Relaxed structures: ZnGeN2

In ZnGeN2, one N atom in 18 (next to 1 Ge and 3 Zn) was replaced by C or O. All runs used one cell of 36 atoms, in which the atoms and the lattice relaxed.

C substituting for N (next to 1 Ge and 3 Zn) in ZnGeN2 (P3m1), 1 in 18, spin-polarized, relaxed in PBE (VASP):
{"group": "R3m", "cell": {"a": 9.632, "c": 16.147}, "sites": [["C", "3a", 0, 0, 0.0987], ["Ge", "3a", 0, 0, 0.2135], ["Ge", "3a", 0, 0, 0.5482], ["Ge", "3a", 0, 0, 0.8816], ["Ge", "18c", 0.0002, 0.3344, 0.8812], ["N", "3a", 0, 0, 0.4368], ["N", "3a", 0, 0, 0.7699], ["N", "9b", 0.1088, 0.5544, 0.9282], ["N", "9b", 0.1091, 0.5546, 0.5925], ["N", "9b", 0.1109, 0.5555, 0.2603], ["N", "18c", 0.0004, 0.3327, 0.4361], ["Zn", "9b", 0.1107, 0.5553, 0.7243], ["Zn", "9b", 0.1107, 0.2215, 0.3916], ["Zn", "9b", 0.1109, 0.5555, 0.3923]]}

O substituting for N (next to 1 Ge and 3 Zn) in ZnGeN2 (P3m1), 1 in 18, relaxed in PBE (VASP):
{"group": "R3m", "cell": {"a": 9.703, "c": 16.044}, "sites": [["Ge", "3a", 0, 0, 0.2213], ["Ge", "3a", 0, 0, 0.5469], ["Ge", "3a", 0, 0, 0.8811], ["Ge", "18c", 0.0008, 0.3338, 0.548], ["N", "3a", 0, 0, 0.4344], ["N", "3a", 0, 0, 0.7691], ["N", "9b", 0.1106, 0.2211, 0.9271], ["N", "9b", 0.1109, 0.2218, 0.2593], ["N", "9b", 0.1111, 0.2221, 0.5925], ["N", "18c", 0.0023, 0.3339, 0.7689], ["O", "3a", 0, 0, 0.1079], ["Zn", "9b", 0.1005, 0.5502, 0.7235], ["Zn", "9b", 0.1097, 0.5548, 0.0593], ["Zn", "9b", 0.1102, 0.2205, 0.7243]]}
